Relaxed structures: Cd5HgSe4Te2

One point defect at a time was put into Cd5HgSe4Te2: Se vacancy (site 1 of 4); Te vacancy (next to 3 Cd and 1 Hg); Se-on-Te antisite (next to 4 Cd). The perfect cell has 36 atoms. Its lattice was held, and the atoms relaxed.

Cd5HgSe4Te2 (Cm), relaxed in HSE06:
{"group": "Cm", "cell": {"a": 16.451, "b": 4.451, "c": 10.585, "beta": 105.57}, "sites": [["Cd", "2a", 0.0595, 0.5, 0.1022], ["Cd", "2a", 0.2207, 0, 0.446], ["Cd", "2a", 0.2719, 0, 0.0645], ["Cd", "2a", 0.3953, 0.5, 0.7721], ["Cd", "2a", 0.4429, 0.5, 0.4027], ["Hg", "2a", 0.1097, 0.5, 0.7145], ["Se", "2a", 0.0964, 0, 0.5678], ["Se", "2a", 0.1502, 0, 0.1842], ["Se", "2a", 0.3156, 0.5, 0.515], ["Se", "2a", 0.4878, 0, 0.8421], ["Te", "2a", 0.2652, 0.5, 0.9013], ["Te", "2a", 0.4331, 0, 0.2395]]}

Cd5HgSe4Te2 (Cm), relaxed in PBEsol:
{"group": "Cm", "cell": {"a": 16.282, "b": 4.408, "c": 10.477, "beta": 105.65}, "sites": [["Cd", "2a", 0.0592, 0.5, 0.1014], ["Cd", "2a", 0.2205, 0, 0.4455], ["Cd", "2a", 0.2719, 0, 0.0654], ["Cd", "2a", 0.3955, 0.5, 0.7723], ["Cd", "2a", 0.4423, 0.5, 0.403], ["Hg", "2a", 0.1104, 0.5, 0.7141], ["Se", "2a", 0.0964, 0, 0.5671], ["Se", "2a", 0.1497, 0, 0.184], ["Se", "2a", 0.3151, 0.5, 0.5151], ["Se", "2a", 0.4879, 0, 0.8415], ["Te", "2a", 0.2661, 0.5, 0.9025], ["Te", "2a", 0.4335, 0, 0.24]]}

A neutral Se vacancy (site 1 of 4) in Cd5HgSe4Te2 (Cm), 36-atom cell, relaxed in HSE06:
35
Lattice="-2.8204 0 10.202 -8.2255 -6.6759 0.0164 8.2255 -6.6759 -0.0164" pbc="T T T"
Cd 4.352 -4.449 0.647
Cd 3.295 -8.901 0.687
Cd -3.873 -6.677 0.664
Cd 0.923 -10.848 0.981
Cd 0.923 -6.954 0.981
Cd 0.558 -2.225 1.116
Se -6.268 -6.624 1.842
Se 1.957 -4.503 1.826
Te -2.107 -2.225 2.232
Te -1.608 -11.111 2.376
Te -1.608 -6.691 2.376
Cd -2.01 -8.901 4.037
Cd 6.226 -6.742 3.975
Cd -2 -4.385 3.991
Cd -5.841 -6.685 4.493
Cd 2.384 -4.442 4.477
Se -4.434 -8.901 5.18
Cd 2.519 -8.901 5.173
Se 3.821 -6.624 5.286
Se -4.404 -4.503 5.302
Se 0.004 -4.406 5.74
Se -0.005 -8.901 5.837
Se -8.222 -6.72 5.756
Hg -0.175 -11.231 7.287
Hg -0.175 -6.572 7.287
Hg -0.228 -2.225 7.321
Cd -3.885 -8.901 7.804
Cd 4.292 -6.663 7.968
Cd -3.934 -4.463 7.984
Se -2.568 -11.112 8.563
Se -2.568 -6.69 8.563
Se -2.585 -2.225 8.622
Te -6.373 -8.901 9.179
Te 1.743 -6.787 9.284
Te -6.482 -4.339 9.301

A neutral Se vacancy (site 1 of 4) in Cd5HgSe4Te2 (Cm), 36-atom cell, relaxed in PBEsol:
35
Lattice="-2.7987 0 10.0964 -8.1409 -6.6117 0.0221 8.1409 -6.6117 -0.0221" pbc="T T T"
Cd 3.223 -8.816 0.698
Cd -3.828 -6.621 0.672
Cd 4.313 -4.399 0.65
Cd 0.946 -10.713 0.97
Cd 0.946 -6.918 0.97
Cd 0.538 -2.204 1.114
Se -6.214 -6.56 1.819
Se 1.927 -4.46 1.797
Te -2.134 -2.204 2.18
Te -1.566 -11.011 2.345
Te -1.566 -6.62 2.345
Cd 6.151 -6.684 3.921
Cd -1.99 -4.336 3.943
Cd -1.994 -8.816 3.98
Cd -5.781 -6.623 4.442
Cd 2.36 -4.396 4.42
Se -4.388 -8.816 5.123
Cd 2.498 -8.816 5.108
Se 3.784 -6.548 5.233
Se -4.357 -4.471 5.255
Se -8.139 -6.663 5.69
Se 0.002 -4.357 5.667
Se -0.009 -8.816 5.769
Hg -0.176 -11.124 7.2
Hg -0.176 -6.507 7.2
Hg -0.236 -2.204 7.248
Cd -3.842 -8.816 7.722
Cd 4.226 -6.602 7.893
Cd -3.914 -4.417 7.915
Se -2.548 -11.009 8.478
Se -2.548 -6.622 8.478
Se -2.573 -2.204 8.542
Te -6.301 -8.816 9.092
Te 1.709 -6.735 9.215
Te -6.432 -4.285 9.237

A neutral Se vacancy (site 1 of 4) in Cd5HgSe4Te2 (Cm), 36-atom cell, relaxed in r2SCAN:
35
Lattice="-2.8226 0 10.188 -8.2159 -6.6733 0.0208 8.2159 -6.6733 -0.0208" pbc="T T T"
Cd 3.258 -8.898 0.695
Cd -3.865 -6.682 0.674
Cd 4.351 -4.44 0.653
Cd 0.948 -10.823 0.981
Cd 0.948 -6.972 0.981
Cd 0.545 -2.224 1.122
Se -6.267 -6.624 1.835
Se 1.949 -4.498 1.814
Te -2.132 -2.224 2.225
Te -1.59 -11.108 2.373
Te -1.59 -6.687 2.373
Cd -2.011 -8.898 4.03
Cd 6.204 -6.739 3.964
Cd -2.012 -4.383 3.985
Cd -5.838 -6.686 4.482
Cd 2.378 -4.436 4.461
Se -4.433 -8.898 5.168
Cd 2.513 -8.898 5.165
Se 3.809 -6.615 5.276
Se -4.407 -4.508 5.297
Se -8.216 -6.729 5.737
Se 0 -4.393 5.717
Se -0.009 -8.898 5.826
Hg -0.166 -11.242 7.269
Hg -0.166 -6.553 7.269
Hg -0.238 -2.224 7.324
Cd -3.869 -8.898 7.786
Cd 4.277 -6.656 7.957
Cd -3.939 -4.466 7.978
Se -2.569 -11.11 8.554
Se -2.569 -6.685 8.554
Se -2.6 -2.224 8.616
Te -6.356 -8.898 9.168
Te 1.735 -6.789 9.284
Te -6.481 -4.334 9.305

A neutral Te vacancy (next to 3 Cd and 1 Hg) in Cd5HgSe4Te2 (Cm), 36-atom cell, relaxed in HSE06:
35
Lattice="-2.8204 0 10.202 -8.2255 -6.6759 0.0164 8.2255 -6.6759 -0.0164" pbc="T T T"
Cd -3.977 -6.676 0.584
Cd 4.162 -9.019 0.669
Cd 4.162 -4.332 0.669
Cd 0.657 -11.143 0.993
Cd 0.492 -6.676 0.96
Cd 0.657 -2.209 0.993
Se 1.848 -8.879 1.858
Se -6.306 -6.676 1.855
Se 1.848 -4.473 1.858
Te -1.846 -11.13 2.358
Te -1.885 -6.676 2.444
Te -1.846 -2.222 2.358
Cd 6.092 -6.676 4.016
Cd -2.01 -8.91 4.15
Cd -2.01 -4.442 4.15
Cd -5.836 -6.676 4.53
Cd 2.244 -8.968 4.572
Cd 2.244 -4.383 4.572
Se -4.487 -8.904 5.233
Se 3.672 -6.676 5.18
Se -4.487 -4.448 5.233
Se -8.289 -6.676 5.738
Se -0.033 -8.732 5.882
Se -0.033 -4.62 5.882
Hg -0.212 -11.029 7.069
Hg -0.212 -2.323 7.069
Cd 4.746 -6.676 7.557
Cd -3.875 -8.811 7.861
Cd -3.875 -4.541 7.861
Se -2.587 -11.103 8.545
Se -2.464 -6.676 8.542
Se -2.587 -2.249 8.545
Hg 0.695 -6.676 8.82
Te -6.455 -8.923 9.105
Te -6.455 -4.428 9.105

A neutral Te vacancy (next to 3 Cd and 1 Hg) in Cd5HgSe4Te2 (Cm), 36-atom cell, relaxed in PBEsol:
35
Lattice="-2.7987 0 10.0964 -8.1409 -6.6117 0.0221 8.1409 -6.6117 -0.0221" pbc="T T T"
Cd 4.11 -8.802 0.575
Cd -3.943 -6.612 0.595
Cd 4.11 -4.421 0.575
Cd 0.651 -11.024 0.993
Cd 0.471 -6.612 0.958
Cd 0.651 -2.2 0.993
Se 1.83 -8.777 1.838
Se -6.252 -6.612 1.846
Se 1.83 -4.446 1.838
Te -1.843 -11.012 2.318
Te -1.843 -2.212 2.318
Te -1.873 -6.612 2.44
Cd 6.041 -6.612 3.95
Cd -1.99 -8.835 4.123
Cd -1.99 -4.389 4.123
Cd 2.209 -8.866 4.526
Cd -5.768 -6.612 4.487
Cd 2.209 -4.357 4.526
Se 3.637 -6.612 5.109
Se -4.448 -8.829 5.184
Se -4.448 -4.394 5.184
Se -8.196 -6.612 5.678
Se -0.036 -8.584 5.863
Se -0.036 -4.639 5.863
Hg -0.186 -10.914 6.988
Hg -0.186 -2.309 6.988
Cd 4.727 -6.612 7.458
Cd -3.842 -8.743 7.785
Cd -3.842 -4.48 7.785
Se -2.422 -6.612 8.438
Se -2.539 -10.989 8.456
Se -2.539 -2.234 8.456
Hg 0.536 -6.612 8.754
Te -6.38 -8.849 9.035
Te -6.38 -4.374 9.035

A neutral Te vacancy (next to 3 Cd and 1 Hg) in Cd5HgSe4Te2 (Cm), 36-atom cell, relaxed in r2SCAN:
35
Lattice="-2.8226 0 10.188 -8.2159 -6.6733 0.0208 8.2159 -6.6733 -0.0208" pbc="T T T"
Cd 4.157 -8.973 0.635
Cd -3.983 -6.673 0.586
Cd 4.157 -4.374 0.635
Cd 0.66 -11.131 0.993
Cd 0.484 -6.673 0.952
Cd 0.66 -2.216 0.993
Se 1.849 -8.866 1.853
Se -6.306 -6.673 1.859
Se 1.849 -4.481 1.853
Te -1.848 -11.123 2.356
Te -1.888 -6.673 2.443
Te -1.848 -2.223 2.356
Cd 6.073 -6.673 4.009
Cd -2.017 -8.907 4.152
Cd -2.017 -4.44 4.152
Cd -5.831 -6.673 4.527
Cd 2.23 -8.957 4.565
Cd 2.23 -4.389 4.565
Se -4.493 -8.905 5.229
Se 3.656 -6.673 5.175
Se -4.493 -4.441 5.229
Se -8.282 -6.673 5.728
Se -0.041 -8.685 5.888
Se -0.041 -4.662 5.888
Hg -0.206 -11.009 7.033
Hg -0.206 -2.337 7.033
Cd 4.739 -6.673 7.55
Cd -3.866 -8.805 7.854
Cd -3.866 -4.542 7.854
Se -2.586 -11.095 8.535
Se -2.437 -6.673 8.516
Se -2.586 -2.252 8.535
Hg 0.702 -6.673 8.857
Te -6.447 -8.925 9.095
Te -6.447 -4.422 9.095

A neutral Se-on-Te antisite (next to 4 Cd) in Cd5HgSe4Te2 (Cm), 36-atom cell, relaxed in HSE06:
36
Lattice="-2.8204 0 10.202 -8.2255 -6.6759 0.0164 8.2255 -6.6759 -0.0164" pbc="T T T"
Cd 4.402 -8.901 0.713
Cd -3.966 -6.687 0.671
Cd 4.26 -4.439 0.654
Cd 0.697 -11.112 1.045
Cd 0.697 -6.69 1.045
Cd 0.559 -2.225 1.116
Se 2.002 -8.901 1.867
Se -6.313 -6.693 1.9
Se 1.912 -4.434 1.883
Te -1.784 -11.146 2.439
Te -1.784 -6.657 2.439
Se -1.792 -2.225 2.457
Cd 6.184 -6.766 4.015
Cd -2.042 -4.36 4.031
Cd -2.068 -8.901 4.102
Cd 2.375 -8.901 4.543
Cd 2.381 -4.459 4.547
Cd -5.844 -6.667 4.564
Se 3.774 -6.689 5.218
Se -4.452 -4.438 5.234
Se -4.481 -8.901 5.257
Se -0.01 -8.901 5.787
Se -8.249 -6.691 5.795
Se -0.024 -4.435 5.778
Hg -0.209 -11.13 7.285
Hg -0.209 -6.673 7.285
Hg -0.232 -2.225 7.312
Cd 4.324 -6.675 7.849
Cd -3.892 -8.901 7.875
Cd -3.901 -4.452 7.866
Se -2.573 -11.128 8.592
Se -2.573 -6.675 8.592
Se -2.601 -2.225 8.633
Te -6.405 -8.901 9.202
Te 1.825 -6.679 9.202
Te -6.401 -4.448 9.219

A neutral Se-on-Te antisite (next to 4 Cd) in Cd5HgSe4Te2 (Cm), 36-atom cell, relaxed in PBEsol:
36
Lattice="-2.7987 0 10.0964 -8.1409 -6.6117 0.0221 8.1409 -6.6117 -0.0221" pbc="T T T"
Cd 4.357 -8.816 0.706
Cd -3.931 -6.625 0.677
Cd 4.21 -4.395 0.655
Cd 0.687 -11.003 1.026
Cd 0.687 -6.628 1.026
Cd 0.546 -2.204 1.099
Se 1.977 -8.816 1.842
Se -6.26 -6.628 1.884
Se 1.881 -4.392 1.862
Te -1.762 -11.038 2.418
Te -1.762 -6.593 2.418
Se -1.773 -2.204 2.436
Cd 6.11 -6.701 3.969
Cd -2.031 -4.318 3.991
Cd -2.06 -8.816 4.062
Cd 2.346 -8.816 4.488
Cd -5.787 -6.602 4.517
Cd 2.353 -4.418 4.495
Se -4.446 -8.816 5.205
Se 3.727 -6.625 5.159
Se -4.414 -4.395 5.181
Se -0.012 -8.816 5.719
Se -8.166 -6.629 5.734
Se -0.025 -4.391 5.711
Hg -0.201 -11.025 7.202
Hg -0.201 -6.606 7.202
Hg -0.229 -2.204 7.238
Cd -3.854 -8.816 7.796
Cd 4.274 -6.61 7.765
Cd -3.867 -4.41 7.787
Se -2.55 -11.021 8.497
Se -2.55 -6.61 8.497
Se -2.582 -2.204 8.542
Te -6.333 -8.816 9.122
Te 1.809 -6.612 9.115
Te -6.332 -4.408 9.138

A neutral Se-on-Te antisite (next to 4 Cd) in Cd5HgSe4Te2 (Cm), 36-atom cell, relaxed in r2SCAN:
36
Lattice="-2.8226 0 10.188 -8.2159 -6.6733 0.0208 8.2159 -6.6733 -0.0208" pbc="T T T"
Cd 4.395 -8.898 0.714
Cd -3.969 -6.686 0.681
Cd 4.247 -4.436 0.66
Cd 0.695 -11.107 1.037
Cd 0.695 -6.689 1.037
Cd 0.551 -2.224 1.113
Se 1.996 -8.898 1.861
Se -6.316 -6.691 1.9
Se 1.9 -4.431 1.879
Te -1.781 -11.142 2.441
Te -1.781 -6.653 2.441
Se -1.792 -2.224 2.458
Cd 6.166 -6.766 4.008
Cd -2.05 -4.357 4.028
Cd -2.078 -8.898 4.1
Cd 2.366 -8.898 4.532
Cd 2.374 -4.459 4.538
Cd -5.842 -6.664 4.559
Se 3.761 -6.687 5.206
Se -4.455 -4.435 5.227
Se -4.486 -8.898 5.251
Se -0.013 -8.898 5.77
Se -8.243 -6.692 5.782
Se -0.027 -4.431 5.761
Hg -0.198 -11.128 7.27
Hg -0.198 -6.668 7.27
Hg -0.228 -2.224 7.307
Cd 4.322 -6.671 7.832
Cd -3.883 -8.898 7.862
Cd -3.894 -4.451 7.853
Se -2.573 -11.124 8.576
Se -2.573 -6.672 8.576
Se -2.606 -2.224 8.622
Te -6.39 -8.898 9.2
Te 1.829 -6.674 9.196
Te -6.387 -4.448 9.217
